Fe3Mn2Pt4Ni3 (P2/m)

This crystal was derived from Fe3Co2Pt4Ni3 (P2/m; itself made from FePt2Ni by substitution) by replacing Co by Mn.

Structure relaxed by PBEsol in our DFT code. Also run on that structure: the hybrid HSE06 (our DFT code). Relaxed separately: the machine-learned potential PET-OMat-S.

Computing times, on virtual CPUs of a shared AMD EPYC server
Method | k-points | One run
PBEsol (our DFT code) | 6×9×4 | 85 s on 2 CPUs
r2SCAN (VASP) | 6×9×4 | not given
HSE06 (our DFT code) | 6×9×4 | 97 s on 16 CPUs
PET-OMat-S | n/a | under 1 s on 1 CPU
PBEsol+DMFT (w2dynamics) | 10×8×4 | not given
One run is the wall time to compute the 12-atom cell from scratch, at fixed geometry with those k-points, plus any analysis of its bands, orbitals and charges, which differs between methods. DMFT's k-points and times are for primitive cells, which can have fewer atoms, and one run covers its bands and all the iterations of its loop.

The formation energy's elemental references include antiferromagnetic fcc Mn. HSE06 tends to make a metal's bands too wide and its moments too large, so a GGA is often nearer to measurement. The density of states is a broadened average over interpolated bands, and can be 20% or more from the value at the Fermi level itself. Bulk Fe3Mn2Pt4Ni3 was computed with parallel spins. At its relaxed geometry under PBEsol, the lower of two antiparallel starts ends about 25 meV per magnetic atom lower, so the moment, gap and stability given are not the ground state's.

The crystal is monoclinic (P2/m). Its primitive cell in fractional coordinates:
a, b, c = 5.211, 3.712, 8.233 Å; α, β, γ = 90°, 107.54°, 90°
Fe 0 0 0
Fe 0.6618 0 0.332
Fe 0.3382 0 0.668
Mn 0.8331 0.5 0.1553
Mn 0.1669 0.5 0.8447
Ni 0.3378 0.5 0.1692
Ni 0 0.5 0.5
Ni 0.6622 0.5 0.8308
Pt 0.1484 0 0.3252
Pt 0.5 0.5 0.5
Pt 0.8516 0 0.6748
Pt 0.5 0 0

Property | PBEsol | HSE06 | PET-OMat-S
Formation energy (eV/atom) | −0.121 | n/a | −0.182
Spin moment per atom (μB) | 1.47 | 1.85 | n/a
Volume per atom (Å³) | 12.65 | n/a | 13.27
Bulk modulus (GPa) | n/a | n/a | 135
Density of states within 0.4 eV of E_F (states/eV per atom) | 1.06 | 0.25 | n/a

It has no band gap in PBEsol. It has none in HSE06 either. Dynamical mean-field theory (PBEsol+DMFT in w2dynamics; U = 6.6 eV and J = 0.82 eV on Fe d; U = 6 eV and J = 0.76 eV on Mn d; U = 8.5 eV and J = 0.93 eV on Ni d) describes the paramagnet at 600 K. Such results depend on U and J. The paramagnet is a bad metal, in which d electrons of Fe and Mn scatter too strongly to form quasiparticles, so it has no mass enhancement. It has unscreened d moments of up to 3.5 μB.

At 0 K, PET-OMat-S finds no imaginary vibration in a supercell of 48 atoms.